Relaxed structures: Hf2Se3Te

In Hf2Se3Te, one Se atom in 12 (site 2 of 3) was replaced by Cl, Sb or Bi. All runs used one cell of 24 atoms, in which the atoms and the lattice relaxed.

Hf2Se3Te (Pm), relaxed in r2SCAN+D3(BJ):
{"group": "Pm", "cell": {"a": 6.427, "b": 3.806, "c": 6.59, "beta": 90.3}, "sites": [["Hf", "1a", 0.0117, 0, 0.6711], ["Hf", "1b", 0.0068, 0.5, 0.1625], ["Se", "1a", 0.2416, 0, 0.3349], ["Se", "1a", 0.7673, 0, 0.9986], ["Se", "1b", 0.2479, 0.5, 0.8341], ["Te", "1b", 0.7247, 0.5, 0.4987]]}

Hf2Se3Te (Pm), relaxed in rVV10:
{"group": "Pm", "cell": {"a": 6.414, "b": 3.845, "c": 6.662, "beta": 90.32}, "sites": [["Hf", "1a", 0.0126, 0, 0.671], ["Hf", "1b", 0.0062, 0.5, 0.1621], ["Se", "1a", 0.2465, 0, 0.3348], ["Se", "1a", 0.7612, 0, 0.9984], ["Se", "1b", 0.2539, 0.5, 0.8348], ["Te", "1b", 0.7195, 0.5, 0.4988]]}

Cl substituting for Se (site 2 of 3) in Hf2Se3Te (Pm), 1 in 12, relaxed in r2SCAN+D3(BJ):
24
Lattice="-6.4432 0 -6.5347 6.4721 0 -6.5628 -6.4577 -7.5758 0.014" pbc="T T T"
Se -4.861 -3.819 -10.886
Se 1.594 0 -10.943
Te -1.761 -5.679 -9.855
Te -1.774 -1.871 -9.799
Hf 0.136 0 -8.812
Hf -6.388 -3.814 -8.663
Hf 0.07 -3.762 -8.677
Se -4.851 -5.698 -7.619
Se -4.85 -1.895 -7.617
Se 1.606 -1.878 -7.633
Cl -1.324 0 -6.55
Se 4.92 0 -6.589
Se -7.977 -3.811 -6.522
Se -1.519 -3.765 -6.536
Hf 0.005 -5.692 -5.522
Hf -6.453 -1.884 -5.508
Hf -6.339 -5.593 -5.4
Hf 0.119 -1.983 -5.414
Se 1.567 0 -4.383
Se -4.875 -3.757 -4.338
Te -1.775 -1.897 -3.306
Te -1.788 -5.705 -3.25
Hf 0.067 0 -2.166
Se -4.865 -5.681 -1.069

Cl substituting for Se (site 2 of 3) in Hf2Se3Te (Pm), 1 in 12, relaxed in rVV10:
24
Lattice="-6.4317 0 -6.6101 6.4578 0 -6.6357 -6.4448 -7.6626 0.0128" pbc="T T T"
Se 1.621 0 -11.074
Se -4.822 -3.864 -11.012
Te -1.791 -5.745 -9.965
Te -1.805 -1.892 -9.906
Hf 0.142 0 -8.921
Hf -6.374 -3.862 -8.758
Hf 0.07 -3.801 -8.771
Se -4.808 -5.763 -7.706
Se -4.807 -1.917 -7.702
Se 1.636 -1.899 -7.719
Se 4.866 0 -6.666
Se -8.003 -3.855 -6.598
Se -1.558 -3.808 -6.611
Cl -1.345 0 -6.625
Hf -0.004 -5.758 -5.591
Hf -6.449 -1.905 -5.578
Hf -6.326 -5.654 -5.456
Hf 0.119 -2.009 -5.468
Se -4.835 -3.798 -4.389
Se 1.597 0 -4.435
Te -1.818 -5.771 -3.283
Te -1.804 -1.918 -3.343
Hf 0.072 0 -2.191
Se -4.821 -5.746 -1.079

Sb substituting for Se (site 2 of 3) in Hf2Se3Te (Pm), 1 in 12, relaxed in r2SCAN+D3(BJ):
24
Lattice="-6.4569 0 -6.5325 6.4892 0 -6.5638 -6.473 -7.6098 0.0156" pbc="T T T"
Se -4.869 -3.821 -10.892
Se 1.593 0 -10.912
Te -1.748 -5.716 -9.842
Te -1.745 -1.906 -9.796
Hf -6.358 -3.785 -8.694
Hf 0.115 -3.825 -8.709
Hf 0.137 0 -8.695
Se 1.64 -1.916 -7.652
Se -4.833 -5.693 -7.636
Se -4.848 -1.891 -7.62
Se -1.477 -3.82 -6.557
Se 4.987 0 -6.562
Se -7.95 -3.79 -6.542
Sb -1.81 0 -6.531
Hf -6.372 -5.7 -5.484
Hf 0.058 -5.708 -5.477
Hf -6.415 -1.901 -5.462
Hf 0.101 -1.91 -5.499
Se 1.584 0 -4.355
Se -4.886 -3.789 -4.344
Te -1.764 -1.894 -3.294
Te -1.762 -5.703 -3.248
Hf 0.085 0 -2.153
Se -4.864 -5.719 -1.072

Sb substituting for Se (site 2 of 3) in Hf2Se3Te (Pm), 1 in 12, relaxed in rVV10:
24
Lattice="-6.4396 0 -6.6164 6.4681 0 -6.6444 -6.4538 -7.6937 0.014" pbc="T T T"
Se 1.617 0 -11.053
Se -4.825 -3.863 -11.033
Te -1.778 -5.775 -9.961
Te -1.776 -1.929 -9.924
Hf 0.118 -3.868 -8.818
Hf -6.336 -3.825 -8.804
Hf 0.137 0 -8.803
Se -4.782 -5.758 -7.731
Se -4.8 -1.911 -7.715
Se 1.672 -1.936 -7.745
Se -1.512 -3.857 -6.641
Se -7.966 -3.837 -6.627
Sb -1.84 0 -6.617
Se 4.929 0 -6.643
Hf -6.352 -5.763 -5.556
Hf 0.102 -1.93 -5.57
Hf 0.049 -5.771 -5.547
Hf -6.405 -1.923 -5.533
Se -4.839 -3.831 -4.403
Se 1.611 0 -4.406
Te -1.79 -5.765 -3.293
Te -1.792 -1.919 -3.33
Hf 0.083 0 -2.179
Se -4.814 -5.783 -1.085

Bi substituting for Se (site 2 of 3) in Hf2Se3Te (Pm), 1 in 12, relaxed in r2SCAN+D3(BJ):
24
Lattice="-6.4971 0 -6.5146 6.5434 0 -6.5586 -6.5203 -7.626 0.022" pbc="T T T"
Se -4.897 -3.844 -10.862
Se 1.604 0 -10.9
Te -1.734 -5.731 -9.843
Te -1.733 -1.902 -9.759
Hf -6.4 -3.789 -8.674
Hf 0.12 -3.837 -8.696
Hf 0.178 0 -8.692
Se -4.861 -5.703 -7.62
Se -4.895 -1.894 -7.602
Se 1.659 -1.923 -7.642
Se 5.034 0 -6.56
Se -7.986 -3.801 -6.522
Se -1.466 -3.825 -6.544
Bi -1.916 0 -6.503
Hf -6.371 -5.69 -5.462
Hf 0.051 -5.723 -5.468
Hf 0.149 -1.936 -5.484
Hf -6.469 -1.903 -5.446
Se 1.598 0 -4.351
Se -4.92 -3.781 -4.326
Te -1.757 -1.895 -3.307
Te -1.756 -5.723 -3.222
Hf 0.08 0 -2.153
Se -4.918 -5.732 -1.065

Bi substituting for Se (site 2 of 3) in Hf2Se3Te (Pm), 1 in 12, relaxed in rVV10:
24
Lattice="-6.4908 0 -6.5888 6.5365 0 -6.6329 -6.5137 -7.7041 0.022" pbc="T T T"
Se -4.858 -3.887 -10.987
Se 1.629 0 -11.031
Te -1.765 -5.787 -9.956
Te -1.766 -1.924 -9.869
Hf 0.124 -3.878 -8.793
Hf -6.39 -3.826 -8.77
Hf 0.187 0 -8.794
Se -4.816 -5.762 -7.705
Se -4.86 -1.913 -7.685
Se 1.698 -1.942 -7.727
Se -1.503 -3.854 -6.619
Se -8.016 -3.85 -6.597
Bi -1.95 0 -6.582
Se 4.983 0 -6.636
Hf 0.037 -5.781 -5.532
Hf -6.351 -5.745 -5.522
Hf 0.163 -1.959 -5.544
Hf -6.476 -1.923 -5.51
Se -4.881 -3.817 -4.376
Se 1.633 0 -4.395
Te -1.789 -5.781 -3.258
Te -1.787 -1.917 -3.345
Hf 0.077 0 -2.178
Se -4.883 -5.791 -1.074
